Relaxed structures: HfO2

In HfO2 at 8 GPa, every Hf atom was replaced by Ti, Zr or Sn. Each began in the structure of HfO2, and the atoms and the lattice relaxed at 8 GPa within its symmetry.

TiO2 (Pca21), at 8 GPa, relaxed in PBE:
{"group": "Pca2_1", "cell": {"a": 4.997, "b": 4.673, "c": 4.774}, "sites": [["O", "4a", 0.1265, 0.0667, 0.8699], ["O", "4a", 0.2195, 0.5387, 0.4962], ["Ti", "4a", 0.0343, 0.2669, 0.2468]]}

ZrO2 (Pca21), at 8 GPa, relaxed in PBE:
{"group": "Pca2_1", "cell": {"a": 5.251, "b": 5.04, "c": 5.057}, "sites": [["O", "4a", 0.1293, 0.074, 0.8762], ["O", "4a", 0.2348, 0.541, 0.4923], ["Zr", "4a", 0.0315, 0.2677, 0.2445]]}

SnO2 (Pbcn), at 8 GPa, relaxed in PBE:
{"group": "Pbcn", "cell": {"a": 4.726, "b": 5.729, "c": 5.235}, "sites": [["O", "8d", 0.2331, 0.3967, 0.5765], ["Sn", "4c", 0, 0.332, 0.25]]}
